Cs2AgTiOF5 (I4mm)

This crystal was built from Cs2KTiOF5 (I4mm) by replacing K by Ag.

Method
We optimised the atoms and lattice with plane-wave r2SCAN in our DFT code, keeping the symmetry. We then ran the hybrid HSE06 (our DFT code) on the result. For comparison we relaxed it with PBEsol (our DFT code) and the machine-learned potential SevenNet-0.

Computing times, on virtual CPUs of a shared AMD EPYC server
Method | k-points | One run
r2SCAN (our DFT code) | 5×5×5 | 47 s on 1 CPU
PBEsol (our DFT code) | 5×5×5 | 30 s on 1 CPU
SCAN+rVV10 (VASP) | 5×5×5 | not given
r2SCAN+D3(BJ) (our DFT code) | 5×5×5 | 2 min on 1 CPU
HSE06 (our DFT code) | 3×3×3 | 43 s on 1 CPU
DD-PBE0 (our DFT code) | 3×3×3 | 66 s on 1 CPU
HSE06+BSE (VASP) | 5×5×5 | not given
SevenNet-0 | n/a | under 1 s on 1 CPU
One run is the wall time to compute the 10-atom cell from scratch, at fixed geometry with those k-points, plus any analysis of its bands, orbitals and charges, which differs between methods. One run of DD-PBE0 (our DFT code) leaves out the run for its permittivity. The time of a method with +BSE in its name includes its semilocal bands and screening, but not the run whose gap it borrows.

Properties
Property | Method and value
Band gap (eV) | r2SCAN gives 3.22, HSE06 gives 4.79, PBEsol gives 2.91
Formation energy (eV/atom) | r2SCAN gives −2.953, PBEsol gives −2.708, SevenNet-0 gives −2.696
Volume per atom (Å³) | r2SCAN gives 17.75, PBEsol gives 17.63, SevenNet-0 gives 19.14
Mean static permittivity | r2SCAN gives 8.5, PBEsol gives 9.7
Bulk modulus (GPa) | PBEsol gives 36, SevenNet-0 gives 27
Harmonic-mean hole mass (m_e) | r2SCAN gives 1.85, PBEsol gives 1.84
Mean electronic permittivity | r2SCAN gives 2.80, PBEsol gives 3.02

In r2SCAN the gap is nearly direct; the valence edge is mainly Ag d; the conduction edge is mainly Ti d. The hybrid DD-PBE0 in our DFT code disagrees on the band gap, giving 6.75 eV. Excitons were added by the Bethe-Salpeter equation (HSE06+BSE, in VASP), on PBEsol bands moved rigidly to the gap of HSE06. In tests, such excitons' binding energies lay up to 35% above those of published calculations. The ions are held still. In a polar crystal their screening weakens the real binding, at times severalfold if it is well under 1 eV. The equation's k-mesh and limited bands can put its refractive index 5% off, or 10% near the absorption edge. HSE06's gap is often 1 to 3 eV too narrow in a wide-gap crystal, and about 1 eV in a thin film, which puts the excitons too low by as much, and an index up to 15% too high. In HSE06+BSE, the lowest direct exciton's binding energy is 1.80 eV, the lowest bright exciton's energy is 3.80 eV and the mean refractive index at 589 nm is 1.78. The binding energy counts from the smallest direct gap, and that exciton is dark or weak.

Stability
At 0 K, r2SCAN finds no imaginary vibration at the zone centre.

Structure
The crystal is tetragonal (I4mm). Its primitive cell in extended XYZ format, in Å:
10
Lattice="4.1081 -3.2869 -3.2869 4.1081 3.2869 3.2869 -4.1081 -3.2869 3.2869" pbc="T T T"
O 8.039 0 0
F 4.174 0 0
F 6.1 -1.353 1.353
F 6.1 -1.353 -1.353
F 1.992 -1.934 1.934
F 6.1 1.353 1.353
Ag 1.971 0 0
Ti 6.325 0 0
Cs 4.096 0 3.287
Cs 4.096 -3.287 0

Ti has 5 F at 1.93 to 2.15 and 1 O at 1.71 Å.